Relaxed structures: Mg2Sn

One point defect at a time was put into Mg2Sn: Mg vacancy (next to 8 Mg and 4 Sn); Mg vacancy (next to 6 Mg and 6 Sn). The perfect cell has 36 atoms. Its lattice was held, and the atoms relaxed.

Mg2Sn (P-62m), relaxed in LDA (VASP):
{"group": "P-62m", "cell": {"a": 5.606, "c": 4.916}, "sites": [["Mg", "1a", 0, 0, 0], ["Mg", "3g", 0, 0.6657, 0.5], ["Sn", "2c", "1/3", "2/3", 0]]}

A neutral Mg vacancy (next to 8 Mg and 4 Sn) in Mg2Sn (P-62m), 36-atom cell, relaxed in LDA (VASP):
{"group": "Amm2", "cell": {"a": 9.833, "b": 9.71, "c": 16.817}, "sites": [["Mg", "2a", 0, 0, 0.2215], ["Mg", "2a", 0, 0, 0.5573], ["Mg", "2a", 0, 0, 0.8873], ["Mg", "2b", 0.5, 0, 0.5599], ["Mg", "2b", 0.5, 0, 0.8879], ["Mg", "4c", 0.2504, 0, 0.9982], ["Mg", "4c", 0.2511, 0, 0.6703], ["Mg", "4c", 0.2649, 0, 0.3249], ["Mg", "4d", 0, 0.1614, 0.3872], ["Mg", "4d", 0, 0.1655, 0.0547], ["Mg", "4d", 0, 0.1691, 0.7215], ["Mg", "4e", 0.5, 0.1636, 0.0591], ["Mg", "4e", 0.5, 0.1667, 0.395], ["Mg", "4e", 0.5, 0.178, 0.7235], ["Sn", "8f", 0.2476, 0.1649, 0.5013], ["Sn", "8f", 0.2503, 0.1704, 0.8334], ["Sn", "8f", 0.2508, 0.1631, 0.1642]]}

A neutral Mg vacancy (next to 6 Mg and 6 Sn) in Mg2Sn (P-62m), 36-atom cell, relaxed in LDA (VASP):
{"group": "P-6m2", "cell": {"a": 9.71, "c": 9.833}, "sites": [["Mg", "1b", 0, 0, 0.5], ["Mg", "1c", "1/3", "2/3", 0], ["Mg", "1d", "1/3", "2/3", 0.5], ["Mg", "1e", "2/3", "1/3", 0], ["Mg", "1f", "2/3", "1/3", 0.5], ["Mg", "6n", 0.108, 0.216, 0.2376], ["Mg", "6n", 0.1116, 0.5558, 0.2532], ["Mg", "6n", 0.4431, 0.2216, 0.2503], ["Sn", "6l", 0.3391, 0.0014, 0], ["Sn", "6m", 0.0021, 0.3284, 0.5]]}
